Relaxed structures: Au4Ag

Films of Au4Ag with (001) faces were cut to different thicknesses. Each has the bulk's composition, and bare surfaces. Indices refer to the conventional cell of the ordered crystal (C2/m). On the cubic axes of the simpler crystal in which Ag and Au aren't told apart, (001) is of the type {311}. The in-plane lattice was held at the bulk's, and all atoms relaxed.

Au4Ag (C2/m), relaxed in PBEsol (GPAW):
{"group": "C2/m", "cell": {"a": 9.574, "b": 2.905, "c": 7.077, "beta": 119.44}, "sites": [["Ag", "2a", 0, 0, 0], ["Au", "4i", 0.1004, 0.5, 0.3992], ["Au", "4i", 0.2001, 0, 0.8017]]}

The (001) surface of Au4Ag (C2/m), 6.1 Å film, relaxed in PBEsol (GPAW):
5
Lattice="5.0027 -0.0025 0 -0.842 2.7802 0 0 0 17.9155" pbc="T T F"
Au 1.728 0.523 6.622
Au 3.392 2.545 7.635
Ag 0.839 1.772 8.958
Au 3.29 0.996 10.281
Au 0.793 0.24 11.294

The (001) surface of Au4Ag (C2/m), 12.3 Å film, relaxed in PBEsol (GPAW):
10
Lattice="5.0027 -0.0025 0 -0.842 2.7802 0 0 0 24.0577" pbc="T T F"
Au 1.692 0.512 6.632
Au 3.363 2.536 7.647
Ag 0.818 1.765 8.982
Au 3.345 1.013 10.162
Au 0.851 0.258 11.411
Au 2.509 2.277 12.646
Au 0.016 1.522 13.896
Ag 2.542 0.77 15.075
Au 4.158 2.777 16.41
Au 1.669 2.023 17.426

The (001) surface of Au4Ag (C2/m), 18.4 Å film, relaxed in PBEsol (GPAW):
15
Lattice="5.0027 -0.0025 0 -0.842 2.7802 0 0 0 30.2" pbc="T T F"
Au 1.692 0.512 6.609
Au 3.366 2.537 7.62
Ag 0.817 1.765 8.964
Au 3.342 1.012 10.141
Au 0.849 0.257 11.394
Au 2.503 2.275 12.641
Au 0.008 1.52 13.876
Ag 2.521 0.763 15.1
Au 0.031 0.009 16.324
Au 1.697 2.032 17.559
Au 4.192 1.27 18.806
Au 1.7 0.515 20.059
Ag 3.383 2.542 21.236
Au 0.834 1.77 22.58
Au 3.35 1.015 23.591
